Relaxed structures: CdZnSn2Sb4

In CdZnSn2Sb4, one Sn atom in 8 (site 2 of 2) was replaced by Nb or Ta. All runs used one cell of 32 atoms, in which the atoms and the lattice relaxed.

Nb substituting for Sn (site 2 of 2) in CdZnSn2Sb4 (I-4), 1 in 8, spin-polarized, relaxed in PBE (VASP):
{"group": "I-4", "cell": {"a": 9.204, "c": 25.797}, "sites": [["Cd", "8g", 0.2429, 0.2509, 0.8737], ["Nb", "2d", 0, 0.5, 0.75], ["Sb", "8g", 0.0015, 0.7371, 0.5605], ["Sb", "8g", 0.004, 0.7378, 0.0609], ["Sb", "8g", 0.0054, 0.2368, 0.31], ["Sb", "8g", 0.0055, 0.75, 0.8064], ["Sn", "2a", 0, 0, 0], ["Sn", "2b", 0, 0, 0.5], ["Sn", "2c", 0, 0.5, 0.25], ["Sn", "8g", 0.2478, 0.7491, 0.3746], ["Zn", "4e", 0, 0, 0.2489], ["Zn", "4f", 0, 0.5, 0.0002]]}

Ta substituting for Sn (site 2 of 2) in CdZnSn2Sb4 (I-4), 1 in 8, spin-polarized, relaxed in PBE (VASP):
{"group": "I-4", "cell": {"a": 9.204, "c": 25.811}, "sites": [["Cd", "8g", 0.2433, 0.251, 0.8738], ["Sb", "8g", 0.0019, 0.7368, 0.5603], ["Sb", "8g", 0.0039, 0.738, 0.0611], ["Sb", "8g", 0.0051, 0.7492, 0.8062], ["Sb", "8g", 0.0052, 0.2371, 0.3101], ["Sn", "2a", 0, 0, 0], ["Sn", "2b", 0, 0, 0.5], ["Sn", "2c", 0, 0.5, 0.25], ["Sn", "8g", 0.248, 0.7497, 0.3747], ["Ta", "2d", 0, 0.5, 0.75], ["Zn", "4e", 0, 0, 0.2494], ["Zn", "4f", 0, 0.5, 0.0005]]}
